Relaxed structures: Fe6CoAl

In Fe6CoAl, every Fe atom was replaced by Cr, Mn or Ni. Each began in the structure of Fe6CoAl, and the atoms and the lattice relaxed within its symmetry.

Fe6CoAl (P4/mmm), spin-polarized, relaxed in LDA (Quantum ESPRESSO):
{"group": "P4/mmm", "cell": {"a": 3.906, "c": 5.65}, "sites": [["Al", "1c", 0.5, 0.5, 0], ["Co", "1b", 0, 0, 0.5], ["Fe", "1a", 0, 0, 0], ["Fe", "1d", 0.5, 0.5, 0.5], ["Fe", "4i", 0, 0.5, 0.2585]]}

Mn6CoAl (P4/mmm), spin-polarized, relaxed in LDA (Quantum ESPRESSO) (doubtful):
{"group": "P4/mmm", "cell": {"a": 3.448, "c": 7.09}, "sites": [["Al", "1c", 0.5, 0.5, 0], ["Co", "1b", 0, 0, 0.5], ["Mn", "1a", 0, 0, 0], ["Mn", "1d", 0.5, 0.5, 0.5], ["Mn", "4i", 0, 0.5, 0.2655]]}

Ni6CoAl (P4/mmm), spin-polarized, relaxed in PBEsol (VASP):
{"group": "P4/mmm", "cell": {"a": 3.486, "c": 7.008}, "sites": [["Al", "1c", 0.5, 0.5, 0], ["Co", "1b", 0, 0, 0.5], ["Ni", "1a", 0, 0, 0], ["Ni", "1d", 0.5, 0.5, 0.5], ["Ni", "4i", 0, 0.5, 0.2566]]}
